Relaxed structures: AuYH4

In AuYH4 at 4.5 GPa, every Y atom was replaced by In, Sb or La. Each began in the structure of AuYH4, and the atoms and the lattice relaxed at 4.5 GPa within its symmetry.

AuInH4 (Cmmm), at 4.5 GPa, relaxed in PBE+D3(BJ) (VASP):
{"group": "Cmmm", "cell": {"a": 6.162, "b": 6.254, "c": 3.241}, "sites": [["Au", "2a", 0, 0, 0], ["H", "4g", 0.2205, 0.5, 0], ["H", "4j", 0, 0.1854, 0.5], ["In", "2c", 0, 0.5, 0.5]]}

AuSbH4 (Cmmm), at 4.5 GPa, relaxed in PBE+D3(BJ) (VASP):
{"group": "Cmmm", "cell": {"a": 6.179, "b": 6.479, "c": 3.227}, "sites": [["Au", "2a", 0, 0, 0], ["H", "4h", 0.1729, 0, 0.5], ["H", "4i", 0, 0.2736, 0], ["Sb", "2c", 0, 0.5, 0.5]]}

AuLaH4 (Cmmm), at 4.5 GPa, relaxed in PBE+D3(BJ) (VASP):
{"group": "Cmmm", "cell": {"a": 4.626, "b": 6.518, "c": 4.526}, "sites": [["Au", "2a", 0, 0, 0], ["H", "4g", 0.1475, 0.5, 0], ["H", "4j", 0, 0.1483, 0.5], ["La", "2c", 0, 0.5, 0.5]]}
